Relaxed structures: FeTeSe

In FeTeSe, every Fe atom was replaced by Ru or Os. Each began in the structure of FeTeSe, and the atoms and the lattice relaxed within its symmetry.

FeTeSe (Pmn21), relaxed in r2SCAN (VASP):
{"group": "Pmn2_1", "cell": {"a": 3.743, "b": 5.008, "c": 6.013}, "sites": [["Fe", "2a", 0, 0.2379, 0.0004], ["Se", "2a", 0, 0.0326, 0.6357], ["Te", "2a", 0, 0.4691, 0.3684]]}

RuTeSe (Pmn21), relaxed in r2SCAN (VASP):
{"group": "Pmn2_1", "cell": {"a": 3.913, "b": 5.112, "c": 6.225}, "sites": [["Ru", "2a", 0, 0.2411, 0.0005], ["Se", "2a", 0, 0.0383, 0.6312], ["Te", "2a", 0, 0.4652, 0.3727]]}

RuTeSe (Pmn21), relaxed in PBEsol (VASP):
{"group": "Pmn2_1", "cell": {"a": 3.892, "b": 5.05, "c": 6.17}, "sites": [["Ru", "2a", 0, 0.2374, 0.0002], ["Se", "2a", 0, 0.0349, 0.6326], ["Te", "2a", 0, 0.4674, 0.3716]]}

OsTeSe (Pmn21), relaxed in r2SCAN (VASP):
{"group": "Pmn2_1", "cell": {"a": 3.952, "b": 5.098, "c": 6.224}, "sites": [["Os", "2a", 0, 0.2404, 0.0007], ["Se", "2a", 0, 0.0343, 0.6319], ["Te", "2a", 0, 0.4692, 0.3718]]}

OsTeSe (Pmn21), relaxed in PBEsol (VASP):
{"group": "Pmn2_1", "cell": {"a": 3.94, "b": 5.049, "c": 6.184}, "sites": [["Os", "2a", 0, 0.237, 0.0003], ["Se", "2a", 0, 0.0319, 0.6328], ["Te", "2a", 0, 0.4704, 0.3714]]}

OsTeSe (Pmn21), held on the lattice of FeTeSe, relaxed in r2SCAN (VASP):
{"group": "Pmn2_1", "cell": {"a": 3.743, "b": 5.008, "c": 6.013}, "sites": [["Os", "2a", 0, 0.2365, 0.0002], ["Se", "2a", 0, 0.0398, 0.631], ["Te", "2a", 0, 0.4621, 0.3732]]}

OsTeSe (Pmn21), held on the lattice of FeTeSe, relaxed in PBEsol (VASP):
{"group": "Pmn2_1", "cell": {"a": 3.702, "b": 4.945, "c": 5.939}, "sites": [["Os", "2a", 0, 0.2331, 0.9998], ["Se", "2a", 0, 0.0387, 0.6314], ["Te", "2a", 0, 0.4617, 0.3732]]}
